Relaxed structures: TiTaVSi6

In TiTaVSi6, every V atom was replaced by Nb, Mo or W. Each began in the structure of TiTaVSi6, and the atoms and the lattice relaxed within its symmetry.

TiTaVSi6 (P2), relaxed in LDA (SIESTA):
{"group": "P2", "cell": {"a": 4.617, "b": 6.43, "c": 4.638, "beta": 119.75}, "sites": [["Si", "2e", 0.1599, 0.3304, 0.3265], ["Si", "2e", 0.1662, 0.663, 0.8395], ["Si", "2e", 0.3184, 0.0067, 0.1536], ["Ta", "1d", 0.5, 0.6681, 0.5], ["Ti", "1b", 0, 0.9976, 0.5], ["V", "1c", 0.5, 0.3341, 0]]}

TiTaNbSi6 (P2), relaxed in LDA (SIESTA):
{"group": "P2", "cell": {"a": 4.705, "b": 6.521, "c": 4.714, "beta": 119.95}, "sites": [["Nb", "1d", 0.5, 0.334, 0.5], ["Si", "2e", 0.1576, 0.0002, 0.3146], ["Si", "2e", 0.1656, 0.3307, 0.8397], ["Si", "2e", 0.325, 0.6692, 0.1603], ["Ta", "1b", 0, 0.6668, 0.5], ["Ti", "1c", 0.5, 0.9991, 0]]}

TiTaMoSi6 (P2), relaxed in LDA (SIESTA):
{"group": "P2", "cell": {"a": 4.659, "b": 6.458, "c": 4.671, "beta": 119.81}, "sites": [["Mo", "1c", 0.5, 0.333, 0], ["Si", "2e", 0.1612, 0.6666, 0.8385], ["Si", "2e", 0.1616, 0.3305, 0.3278], ["Si", "2e", 0.313, 0.0032, 0.1551], ["Ta", "1d", 0.5, 0.6688, 0.5], ["Ti", "1b", 0, 0.9976, 0.5]]}

TiTaWSi6 (P2), relaxed in PBEsol (VASP):
{"group": "P2", "cell": {"a": 4.692, "b": 6.491, "c": 4.698, "beta": 119.8}, "sites": [["Si", "2e", 0.1603, 0.6671, 0.8379], ["Si", "2e", 0.1608, 0.3303, 0.3267], ["Si", "2e", 0.3123, 0.0028, 0.1553], ["Ta", "1d", 0.5, 0.6679, 0.5], ["Ti", "1b", 0, 0.9985, 0.5], ["W", "1c", 0.5, 0.3331, 0]]}

TiTaWSi6 (P2), relaxed in LDA (SIESTA):
{"group": "P2", "cell": {"a": 4.663, "b": 6.457, "c": 4.67, "beta": 119.85}, "sites": [["Si", "2e", 0.1599, 0.6673, 0.8376], ["Si", "2e", 0.1611, 0.3304, 0.3272], ["Si", "2e", 0.3125, 0.0025, 0.1558], ["Ta", "1d", 0.5, 0.6678, 0.5], ["Ti", "1b", 0, 0.9988, 0.5], ["W", "1c", 0.5, 0.3329, 0]]}
